Relaxed structures: CuAu7

In CuAu7, one Cu atom in 4 was replaced by Mn, Zn or Pt. All runs used one cell of 32 atoms, in which the atoms and the lattice relaxed.

Mn substituting for Cu in CuAu7 (Fm-3m), 1 in 4, spin-polarized, relaxed in PBE (Quantum ESPRESSO):
{"group": "Pm-3m", "cell": {"a": 8.227}, "sites": [["Au", "1a", 0, 0, 0], ["Au", "3c", 0, 0.5, 0.5], ["Au", "12i", 0, 0.2496, 0.2496], ["Au", "12j", 0.2491, 0.2491, 0.5], ["Cu", "3d", 0, 0, 0.5], ["Mn", "1b", 0.5, 0.5, 0.5]]}

Zn substituting for Cu in CuAu7 (Fm-3m), 1 in 4, relaxed in PBE (Quantum ESPRESSO):
{"group": "Pm-3m", "cell": {"a": 8.223}, "sites": [["Au", "1a", 0, 0, 0], ["Au", "3c", 0, 0.5, 0.5], ["Au", "12i", 0, 0.2497, 0.2497], ["Au", "12j", 0.2489, 0.2489, 0.5], ["Cu", "3d", 0, 0, 0.5], ["Zn", "1b", 0.5, 0.5, 0.5]]}

Pt substituting for Cu in CuAu7 (Fm-3m), 1 in 4, relaxed in PBE (Quantum ESPRESSO):
{"group": "Pm-3m", "cell": {"a": 8.223}, "sites": [["Au", "1a", 0, 0, 0], ["Au", "3c", 0, 0.5, 0.5], ["Au", "12i", 0, 0.2498, 0.2498], ["Au", "12j", 0.2477, 0.2477, 0.5], ["Cu", "3d", 0, 0, 0.5], ["Pt", "1b", 0.5, 0.5, 0.5]]}

Pt substituting for Cu in CuAu7 (Fm-3m), 1 in 4, relaxed in r2SCAN (VASP):
{"group": "Pm-3m", "cell": {"a": 8.169}, "sites": [["Au", "1a", 0, 0, 0], ["Au", "3c", 0, 0.5, 0.5], ["Au", "12i", 0, 0.2497, 0.2497], ["Au", "12j", 0.2474, 0.2474, 0.5], ["Cu", "3d", 0, 0, 0.5], ["Pt", "1b", 0.5, 0.5, 0.5]]}
